Relaxed structures: Mg3Te2Se

In Mg3Te2Se, every Mg atom was replaced by Ca or Zn. Each began in the structure of Mg3Te2Se, and the atoms and the lattice relaxed within its symmetry.

Mg3Te2Se (Immm), relaxed in LDA (GPAW):
{"group": "Immm", "cell": {"a": 4.019, "b": 5.704, "c": 12.113}, "sites": [["Mg", "2a", 0, 0, 0], ["Mg", "4i", 0, 0, 0.349], ["Se", "2d", 0, 0.5, 0], ["Te", "4j", 0, 0.5, 0.3309]]}

Mg3Te2Se (Immm), relaxed in vdW-DF2 (VASP):
{"group": "Immm", "cell": {"a": 4.198, "b": 5.954, "c": 12.665}, "sites": [["Mg", "2a", 0, 0, 0], ["Mg", "4i", 0, 0, 0.3495], ["Se", "2d", 0, 0.5, 0], ["Te", "4j", 0, 0.5, 0.3329]]}

Mg3Te2Se (Immm), relaxed in r2SCAN+SOC (our DFT code):
{"group": "Immm", "cell": {"a": 4.088, "b": 5.805, "c": 12.328}, "sites": [["Mg", "2a", 0, 0, 0], ["Mg", "4i", 0, 0, 0.349], ["Se", "2d", 0, 0.5, 0], ["Te", "4j", 0, 0.5, 0.3318]]}

Ca3Te2Se (Immm), relaxed in PBEsol (our DFT code):
{"group": "Immm", "cell": {"a": 4.335, "b": 6.174, "c": 13.078}, "sites": [["Ca", "2a", 0, 0, 0], ["Ca", "4i", 0, 0, 0.3451], ["Se", "2d", 0, 0.5, 0], ["Te", "4j", 0, 0.5, 0.3304]]}

Ca3Te2Se (Immm), relaxed in vdW-DF2 (VASP):
{"group": "Immm", "cell": {"a": 4.484, "b": 6.383, "c": 13.517}, "sites": [["Ca", "2a", 0, 0, 0], ["Ca", "4i", 0, 0, 0.3449], ["Se", "2d", 0, 0.5, 0], ["Te", "4j", 0, 0.5, 0.3314]]}

Zn3Te2Se (Immm), unstable to distortion according to a learned potential, relaxed in r2SCAN (our DFT code):
{"group": "Immm", "cell": {"a": 3.917, "b": 5.606, "c": 12.014}, "sites": [["Se", "2d", 0, 0.5, 0], ["Te", "4j", 0, 0.5, 0.3336], ["Zn", "2a", 0, 0, 0], ["Zn", "4i", 0, 0, 0.3521]]}

Zn3Te2Se (Immm), unstable to distortion according to a learned potential, relaxed in LDA (GPAW):
{"group": "Immm", "cell": {"a": 3.829, "b": 5.478, "c": 11.697}, "sites": [["Se", "2d", 0, 0.5, 0], ["Te", "4j", 0, 0.5, 0.3325], ["Zn", "2a", 0, 0, 0], ["Zn", "4i", 0, 0, 0.3501]]}

Zn3Te2Se (Immm), unstable to distortion according to a learned potential, relaxed in vdW-DF2 (VASP):
{"group": "Immm", "cell": {"a": 4.119, "b": 5.901, "c": 12.719}, "sites": [["Se", "2d", 0, 0.5, 0], ["Te", "4j", 0, 0.5, 0.3359], ["Zn", "2a", 0, 0, 0], ["Zn", "4i", 0, 0, 0.3541]]}

Zn3Te2Se (Immm), unstable to distortion according to a learned potential, relaxed in r2SCAN+SOC (our DFT code):
{"group": "Immm", "cell": {"a": 3.92, "b": 5.605, "c": 12.022}, "sites": [["Se", "2d", 0, 0.5, 0], ["Te", "4j", 0, 0.5, 0.3335], ["Zn", "2a", 0, 0, 0], ["Zn", "4i", 0, 0, 0.3522]]}

Zn3Te2Se (Immm), unstable to distortion according to a learned potential, relaxed in HSE06 (our DFT code):
{"group": "Immm", "cell": {"a": 3.921, "b": 5.626, "c": 12.039}, "sites": [["Se", "2d", 0, 0.5, 0], ["Te", "4j", 0, 0.5, 0.3332], ["Zn", "2a", 0, 0, 0], ["Zn", "4i", 0, 0, 0.3523]]}
